Relaxed structures: ZnInGeAs3

Biaxial strain was applied to ZnInGeAs3 in the (001) plane. Positive strain is tensile. Indices refer to the conventional cell of the ordered crystal (Cm). The atoms and the rest of the lattice relaxed, so that the only stress is the imposed one.

ZnInGeAs3 (Cm), relaxed in PBEsol (VASP):
{"group": "Cm", "cell": {"a": 13.549, "b": 4.097, "c": 5.805, "beta": 115.23}, "sites": [["As", "2a", 0.1662, 0, 0.4022], ["As", "2a", 0.3458, 0.5, 0.1206], ["As", "2a", 0.4938, 0, 0.7736], ["Ge", "2a", 0.3377, 0, 0.3627], ["In", "2a", 0.168, 0.5, 0.6839], ["Zn", "2a", 0.4998, 0.5, 0.0002]]}

ZnInGeAs3 (Cm), -3% biaxial strain in the (001) plane, relaxed in r2SCAN (VASP):
{"group": "Cm", "cell": {"a": 13.183, "b": 3.978, "c": 5.948, "beta": 114.9}, "sites": [["As", "2a", 0.0079, 0.5, 0.2323], ["As", "2a", 0.1547, 0, 0.877], ["As", "2a", 0.3353, 0.5, 0.5995], ["Ge", "2a", 0.1615, 0.5, 0.6356], ["In", "2a", 0.3298, 0, 0.3137], ["Zn", "2a", 0.4996, 0.5, 0.9989]]}

ZnInGeAs3 (Cm), -3% biaxial strain in the (001) plane, relaxed in PBEsol (VASP):
{"group": "Cm", "cell": {"a": 13.142, "b": 3.974, "c": 5.938, "beta": 114.87}, "sites": [["As", "2a", 0.0076, 0.5, 0.2307], ["As", "2a", 0.1541, 0, 0.8776], ["As", "2a", 0.3366, 0.5, 0.6002], ["Ge", "2a", 0.1617, 0.5, 0.636], ["In", "2a", 0.3293, 0, 0.3129], ["Zn", "2a", 0.4994, 0.5, 0.9996]]}

ZnInGeAs3 (Cm), -1.5% biaxial strain in the (001) plane, relaxed in r2SCAN (VASP):
{"group": "Cm", "cell": {"a": 13.387, "b": 4.04, "c": 5.888, "beta": 115.11}, "sites": [["As", "2a", 0.166, 0, 0.4017], ["As", "2a", 0.3453, 0.5, 0.1223], ["As", "2a", 0.4928, 0, 0.7696], ["Ge", "2a", 0.3381, 0, 0.364], ["In", "2a", 0.1689, 0.5, 0.6846], ["Zn", "2a", 0.0001, 0, 0.0008]]}

ZnInGeAs3 (Cm), -1.5% biaxial strain in the (001) plane, relaxed in PBEsol (VASP):
{"group": "Cm", "cell": {"a": 13.346, "b": 4.035, "c": 5.871, "beta": 115.06}, "sites": [["As", "2a", 0.1648, 0, 0.401], ["As", "2a", 0.3459, 0.5, 0.1215], ["As", "2a", 0.4931, 0, 0.7715], ["Ge", "2a", 0.338, 0, 0.3634], ["In", "2a", 0.1693, 0.5, 0.6854], ["Zn", "2a", 0.0002, 0, 0.0003]]}

ZnInGeAs3 (Cm), +1.5% biaxial strain in the (001) plane, relaxed in r2SCAN (VASP):
{"group": "Cm", "cell": {"a": 13.663, "b": 4.163, "c": 5.765, "beta": 114.23}, "sites": [["As", "2a", 0.0061, 0.5, 0.7854], ["As", "2a", 0.155, 0, 0.4303], ["As", "2a", 0.3317, 0.5, 0.0677], ["Ge", "2a", 0.1626, 0.5, 0.6882], ["In", "2a", 0.3333, 0, 0.3484], ["Zn", "2a", 0.0001, 0, 0.0007]]}

ZnInGeAs3 (Cm), +1.5% biaxial strain in the (001) plane, relaxed in PBEsol (VASP):
{"group": "Cm", "cell": {"a": 13.622, "b": 4.158, "c": 5.737, "beta": 114.19}, "sites": [["As", "2a", 0.0057, 0.5, 0.787], ["As", "2a", 0.1544, 0, 0.4284], ["As", "2a", 0.3326, 0.5, 0.0685], ["Ge", "2a", 0.1626, 0.5, 0.6873], ["In", "2a", 0.3331, 0, 0.3486], ["Zn", "2a", 0.0004, 0, 0.0009]]}

ZnInGeAs3 (Cm), +3% biaxial strain in the (001) plane, relaxed in r2SCAN (VASP):
{"group": "Cm", "cell": {"a": 13.719, "b": 4.224, "c": 5.704, "beta": 113.02}, "sites": [["As", "2a", 0.0056, 0.5, 0.7862], ["As", "2a", 0.1552, 0, 0.4299], ["As", "2a", 0.3306, 0.5, 0.0668], ["Ge", "2a", 0.1629, 0.5, 0.6885], ["In", "2a", 0.3341, 0, 0.3489], ["Zn", "2a", 0.0003, 0, 0.0005]]}

ZnInGeAs3 (Cm), +3% biaxial strain in the (001) plane, relaxed in PBEsol (VASP):
{"group": "Cm", "cell": {"a": 13.678, "b": 4.22, "c": 5.667, "beta": 112.93}, "sites": [["As", "2a", 0.0051, 0.5, 0.788], ["As", "2a", 0.1546, 0, 0.4279], ["As", "2a", 0.3315, 0.5, 0.0673], ["Ge", "2a", 0.1629, 0.5, 0.6873], ["In", "2a", 0.334, 0, 0.3491], ["Zn", "2a", 0.0007, 0, 0.0012]]}

ZnInGeAs3 (Cm), +3% biaxial strain in the (001) plane, other dimensions held, relaxed in r2SCAN (VASP):
{"group": "Cm", "cell": {"a": 13.779, "b": 4.224, "c": 5.858, "beta": 113.97}, "sites": [["As", "2a", 0.0058, 0.5, 0.7842], ["As", "2a", 0.1553, 0, 0.4317], ["As", "2a", 0.3312, 0.5, 0.0685], ["Ge", "2a", 0.1629, 0.5, 0.6892], ["In", "2a", 0.3334, 0, 0.3477], ["Zn", "2a", 0.0001, 0, 0.9994]]}

ZnInGeAs3 (Cm), +3% biaxial strain in the (001) plane, other dimensions held, relaxed in PBEsol (VASP):
{"group": "Cm", "cell": {"a": 13.739, "b": 4.22, "c": 5.837, "beta": 113.96}, "sites": [["As", "2a", 0.0053, 0.5, 0.7857], ["As", "2a", 0.1546, 0, 0.4297], ["As", "2a", 0.3322, 0.5, 0.0692], ["Ge", "2a", 0.1629, 0.5, 0.6881], ["In", "2a", 0.3332, 0, 0.3478], ["Zn", "2a", 0.0005, 0, 0.0002]]}
